Relaxed structures: InSe

One point defect at a time was put into InSe: Se vacancy; In-on-Se antisite; In vacancy. The perfect cell has 32 atoms. Its lattice was held, and the atoms relaxed.

A neutral Se vacancy in InSe (P63/mmc), 32-atom cell, relaxed in r2SCAN+D3(BJ) (VASP):
{"group": "P3m1", "cell": {"a": 8.043, "c": 16.95}, "sites": [["In", "1a", 0, 0, 0.1685], ["In", "1a", 0, 0, 0.3327], ["In", "1c", "2/3", "1/3", 0.6642], ["In", "1c", "2/3", "1/3", 0.828], ["In", "3d", 0.0002, 0.5001, 0.3352], ["In", "3d", 0.0003, 0.5001, 0.1705], ["In", "3d", 0.1495, 0.299, 0.6631], ["In", "3d", 0.1631, 0.3262, 0.83], ["Se", "1a", 0, 0, 0.9103], ["Se", "1c", "2/3", "1/3", 0.0958], ["Se", "1c", "2/3", "1/3", 0.4093], ["Se", "3d", 0.0001, 0.5001, 0.9025], ["Se", "3d", 0.0043, 0.5022, 0.5943], ["Se", "3d", 0.1654, 0.3307, 0.4095], ["Se", "3d", 0.1673, 0.3347, 0.0953]]}

A neutral Se vacancy in InSe (P63/mmc), 32-atom cell, relaxed in PBE+D3(BJ) (VASP):
{"group": "P3m1", "cell": {"a": 8.065, "c": 16.777}, "sites": [["In", "1a", 0, 0, 0.1672], ["In", "1a", 0, 0, 0.3334], ["In", "1c", "2/3", "1/3", 0.6627], ["In", "1c", "2/3", "1/3", 0.8285], ["In", "3d", 0.0003, 0.5001, 0.1694], ["In", "3d", 0.0004, 0.5002, 0.3363], ["In", "3d", 0.1481, 0.2963, 0.6616], ["In", "3d", 0.1626, 0.3252, 0.8311], ["Se", "1a", 0, 0, 0.9144], ["Se", "1c", "2/3", "1/3", 0.0924], ["Se", "1c", "2/3", "1/3", 0.4123], ["Se", "3d", 0.005, 0.5025, 0.5913], ["Se", "3d", 0.1651, 0.3303, 0.4128], ["Se", "3d", 0.1674, 0.3348, 0.0919], ["Se", "3d", 0.5, 0.0001, 0.9054]]}

A neutral In-on-Se antisite in InSe (P63/mmc), 32-atom cell, spin-polarized, relaxed in r2SCAN+D3(BJ) (VASP):
{"group": "P3m1", "cell": {"a": 8.043, "c": 16.95}, "sites": [["In", "1a", 0, 0, 0.1653], ["In", "1a", 0, 0, 0.3289], ["In", "1a", 0, 0, 0.5565], ["In", "1c", "2/3", "1/3", 0.668], ["In", "1c", "2/3", "1/3", 0.8324], ["In", "3d", 0.0003, 0.5001, 0.17], ["In", "3d", 0.1621, 0.3243, 0.6677], ["In", "3d", 0.1682, 0.3364, 0.8332], ["In", "3d", 0.5002, 0.0004, 0.3347], ["Se", "1a", 0, 0, 0.9064], ["Se", "1c", "2/3", "1/3", 0.0961], ["Se", "1c", "2/3", "1/3", 0.4092], ["Se", "3d", 0.0012, 0.5006, 0.5946], ["Se", "3d", 0.164, 0.3281, 0.4089], ["Se", "3d", 0.168, 0.3361, 0.0944], ["Se", "3d", 0.5012, 0.0025, 0.9089]]}

A neutral In vacancy in InSe (P63/mmc), 32-atom cell, spin-polarized, relaxed in r2SCAN+D3(BJ) (VASP):
{"group": "P3m1", "cell": {"a": 8.043, "c": 16.95}, "sites": [["In", "1a", 0, 0, 0.2473], ["In", "1c", "2/3", "1/3", 0.6645], ["In", "1c", "2/3", "1/3", 0.8302], ["In", "3d", 0.166, 0.332, 0.6648], ["In", "3d", 0.166, 0.332, 0.8299], ["In", "3d", 0.5039, 0.0078, 0.3296], ["In", "3d", 0.5039, 0.0078, 0.165], ["Se", "1a", 0, 0, 0.5889], ["Se", "1a", 0, 0, 0.9058], ["Se", "1c", "2/3", "1/3", 0.085], ["Se", "1c", "2/3", "1/3", 0.4096], ["Se", "3d", 0.0009, 0.5005, 0.9047], ["Se", "3d", 0.001, 0.5005, 0.5899], ["Se", "3d", 0.1456, 0.2911, 0.373], ["Se", "3d", 0.1456, 0.2911, 0.1216]]}
